Relaxed structures: Ba3Mg2

In Ba3Mg2, every Mg atom was replaced by Al or Zn. Each began in the structure of Ba3Mg2, and the atoms and the lattice relaxed within its symmetry.

Ba3Mg2 (P-3m1), relaxed in r2SCAN (our DFT code):
{"group": "P-3m1", "cell": {"a": 6.154, "c": 7.555}, "sites": [["Ba", "1a", 0, 0, 0], ["Ba", "2d", "1/3", "2/3", 0.3397], ["Mg", "2d", "1/3", "2/3", 0.8639]]}

Ba3Mg2 (P-3m1), relaxed in PBEsol (our DFT code):
{"group": "P-3m1", "cell": {"a": 6.018, "c": 7.392}, "sites": [["Ba", "1a", 0, 0, 0], ["Ba", "2d", "1/3", "2/3", 0.3421], ["Mg", "2d", "1/3", "2/3", 0.8634]]}

Ba3Mg2 (P-3m1), relaxed in AM05 (VASP):
{"group": "P-3m1", "cell": {"a": 6.045, "c": 7.458}, "sites": [["Ba", "1a", 0, 0, 0], ["Ba", "2d", "1/3", "2/3", 0.3423], ["Mg", "2d", "1/3", "2/3", 0.8665]]}

Ba3Mg2 (P-3m1), relaxed in WC (SIESTA):
{"group": "P-3m1", "cell": {"a": 5.915, "c": 7.165}, "sites": [["Ba", "1a", 0, 0, 0], ["Ba", "2d", "1/3", "2/3", 0.3443], ["Mg", "2d", "1/3", "2/3", 0.8587]]}

Ba3Al2 (P-3m1), unstable to distortion according to a learned potential, relaxed in PBEsol (our DFT code):
{"group": "P-3m1", "cell": {"a": 5.656, "c": 7.123}, "sites": [["Al", "2d", "1/3", "2/3", 0.8682], ["Ba", "1a", 0, 0, 0], ["Ba", "2d", "1/3", "2/3", 0.3451]]}

Ba3Al2 (P-3m1), unstable to distortion according to a learned potential, relaxed in AM05 (VASP):
{"group": "P-3m1", "cell": {"a": 5.662, "c": 7.183}, "sites": [["Al", "2d", "1/3", "2/3", 0.8718], ["Ba", "1a", 0, 0, 0], ["Ba", "2d", "1/3", "2/3", 0.3453]]}

Ba3Al2 (P-3m1), unstable to distortion according to a learned potential, relaxed in TM (VASP):
{"group": "P-3m1", "cell": {"a": 5.647, "c": 7.207}, "sites": [["Al", "2d", "1/3", "2/3", 0.8744], ["Ba", "1a", 0, 0, 0], ["Ba", "2d", "1/3", "2/3", 0.3499]]}

Ba3Al2 (P-3m1), unstable to distortion according to a learned potential, relaxed in WC (SIESTA):
{"group": "P-3m1", "cell": {"a": 5.691, "c": 7.008}, "sites": [["Al", "2d", "1/3", "2/3", 0.851], ["Ba", "1a", 0, 0, 0], ["Ba", "2d", "1/3", "2/3", 0.338]]}

Ba3Zn2 (P-3m1), relaxed in PBEsol (our DFT code):
{"group": "P-3m1", "cell": {"a": 5.651, "c": 6.849}, "sites": [["Ba", "1a", 0, 0, 0], ["Ba", "2d", "1/3", "2/3", 0.326], ["Zn", "2d", "1/3", "2/3", 0.8455]]}

Ba3Zn2 (P-3m1), relaxed in AM05 (VASP):
{"group": "P-3m1", "cell": {"a": 5.69, "c": 6.912}, "sites": [["Ba", "1a", 0, 0, 0], ["Ba", "2d", "1/3", "2/3", 0.3257], ["Zn", "2d", "1/3", "2/3", 0.8482]]}

Ba3Zn2 (P-3m1), relaxed in WC (SIESTA):
{"group": "P-3m1", "cell": {"a": 5.424, "c": 6.476}, "sites": [["Ba", "1a", 0, 0, 0], ["Ba", "2d", "1/3", "2/3", 0.3439], ["Zn", "2d", "1/3", "2/3", 0.8554]]}

Ba3Al2 (P-3m1), held on the lattice of Ba3Mg2, relaxed in r2SCAN (our DFT code):
{"group": "P-3m1", "cell": {"a": 6.154, "c": 7.555}, "sites": [["Al", "2d", "1/3", "2/3", 0.8509], ["Ba", "1a", 0, 0, 0], ["Ba", "2d", "1/3", "2/3", 0.322]]}

Ba3Al2 (P-3m1), held on the lattice of Ba3Mg2, relaxed in PBEsol (our DFT code):
{"group": "P-3m1", "cell": {"a": 6.017, "c": 7.393}, "sites": [["Al", "2d", "1/3", "2/3", 0.8563], ["Ba", "1a", 0, 0, 0], ["Ba", "2d", "1/3", "2/3", 0.3251]]}

Ba3Al2 (P-3m1), held on the lattice of Ba3Mg2, relaxed in AM05 (VASP):
{"group": "P-3m1", "cell": {"a": 6.045, "c": 7.458}, "sites": [["Al", "2d", "1/3", "2/3", 0.8594], ["Ba", "1a", 0, 0, 0], ["Ba", "2d", "1/3", "2/3", 0.3247]]}

Ba3Al2 (P-3m1), held on the lattice of Ba3Mg2, relaxed in TM (VASP):
{"group": "P-3m1", "cell": {"a": 6.032, "c": 7.466}, "sites": [["Al", "2d", "1/3", "2/3", 0.8598], ["Ba", "1a", 0, 0, 0], ["Ba", "2d", "1/3", "2/3", 0.3278]]}

Ba3Al2 (P-3m1), held on the lattice of Ba3Mg2, relaxed in WC (SIESTA):
{"group": "P-3m1", "cell": {"a": 5.915, "c": 7.164}, "sites": [["Al", "2d", "1/3", "2/3", 0.842], ["Ba", "1a", 0, 0, 0], ["Ba", "2d", "1/3", "2/3", 0.3242]]}
